Computed properties of ZrWSi4 (Amm2)

ZrWSi4 was modelled from TiWSi4 (Amm2; itself made from TiSi2 by substitution) by replacing Ti by Zr.

Method
The geometry is from PBE (VASP, 500 eV cutoff) under symmetry constraints. Values from the machine-learned potential PET-OMat-S follow a separate relaxation.

Computing times, on virtual CPUs of a shared server
Method | k-points | One run
PBE (VASP) | 11×10×11 | 2.4 min on 4 CPUs
PET-OMat-S | n/a | under 1 s on 1 CPU
One run is the wall time to compute the 6-atom cell from scratch, at fixed geometry with those k-points, plus any analysis of its bands, orbitals and charges, which differs between methods.

A machine-learned potential finds that this structure, once disturbed, distorts and gains at least 14 meV per atom. The density of states is a broadened average over interpolated bands, and can be 20% or more from the value at the Fermi level itself.

Structure
The crystal is orthorhombic (Amm2). Its primitive cell in fractional coordinates:
a, b, c = 3.478, 3.909, 7.033 Å; α, β, γ = 90°, 104.31°, 90°
Si 0.4325 0.5 0.8649
Si 0.5461 0 0.0922
Si 0.7663 0.5 0.5327
Si 0.2539 0 0.5078
Zr 0.1042 0.5 0.2085
W 0.897 0 0.794

Stability
At 0 K, PET-OMat-S finds it unstable, with imaginary vibration in a supercell of 48 atoms (down to 159i cm⁻¹).

Properties
Property | Method and value
Formation energy (eV/atom) | PBE gives −0.253, PET-OMat-S gives −0.270
Volume per atom (Å³) | PBE gives 15.44, PET-OMat-S gives 15.40
Bulk modulus (GPa) | PET-OMat-S gives 146
Density of states at E_F (states/eV per atom) | PBE gives 0.49

It has no band gap in PBE, and the states at the Fermi level are mainly W d and Zr d.